Relaxed structures: SnSiO4

A uniaxial stress strained SnSiO4 along [001]. Positive strain is tensile. The atoms and the rest of the lattice relaxed, so that the only stress is the imposed one.

SnSiO4 (I-4), -1.2% uniaxial strain along [001], relaxed in r2SCAN (VASP):
{"group": "I-4", "cell": {"a": 5.275, "c": 7.686}, "sites": [["O", "8g", 0.1344, 0.2199, 0.1158], ["Si", "2a", 0, 0, 0], ["Sn", "2c", 0, 0.5, 0.25]]}

SnSiO4 (I-4), -1.2% uniaxial strain along [001], relaxed in PBEsol (VASP):
{"group": "I-4", "cell": {"a": 5.284, "c": 7.657}, "sites": [["O", "8g", 0.1379, 0.2202, 0.1159], ["Si", "2a", 0, 0, 0], ["Sn", "2c", 0, 0.5, 0.25]]}

SnSiO4 (I-4), -2.4% uniaxial strain along [001], relaxed in r2SCAN (VASP):
{"group": "I-4", "cell": {"a": 5.299, "c": 7.593}, "sites": [["O", "8g", 0.1347, 0.2192, 0.1165], ["Si", "2a", 0, 0, 0], ["Sn", "2c", 0, 0.5, 0.25]]}

SnSiO4 (I-4), -2.4% uniaxial strain along [001], relaxed in PBEsol (VASP):
{"group": "I-4", "cell": {"a": 5.308, "c": 7.564}, "sites": [["O", "8g", 0.1381, 0.2195, 0.1166], ["Si", "2a", 0, 0, 0], ["Sn", "2c", 0, 0.5, 0.25]]}

SnSiO4 (I-4), -3.6% uniaxial strain along [001], relaxed in r2SCAN (VASP):
{"group": "I-4", "cell": {"a": 5.321, "c": 7.499}, "sites": [["O", "8g", 0.135, 0.2185, 0.1173], ["Si", "2a", 0, 0, 0], ["Sn", "2c", 0, 0.5, 0.25]]}

SnSiO4 (I-4), -3.6% uniaxial strain along [001], relaxed in PBEsol (VASP):
{"group": "I-4", "cell": {"a": 5.33, "c": 7.471}, "sites": [["O", "8g", 0.1384, 0.2188, 0.1174], ["Si", "2a", 0, 0, 0], ["Sn", "2c", 0, 0.5, 0.25]]}

SnSiO4 (I-4), -3.6% uniaxial strain along [001], other dimensions held, relaxed in r2SCAN (VASP):
{"group": "I-4", "cell": {"a": 5.251, "c": 7.499}, "sites": [["O", "8g", 0.1427, 0.2178, 0.1171], ["Si", "2a", 0, 0, 0], ["Sn", "2c", 0, 0.5, 0.25]]}

SnSiO4 (I-4), -3.6% uniaxial strain along [001], other dimensions held, relaxed in PBEsol (VASP):
{"group": "I-4", "cell": {"a": 5.26, "c": 7.471}, "sites": [["O", "8g", 0.1459, 0.2181, 0.1172], ["Si", "2a", 0, 0, 0], ["Sn", "2c", 0, 0.5, 0.25]]}
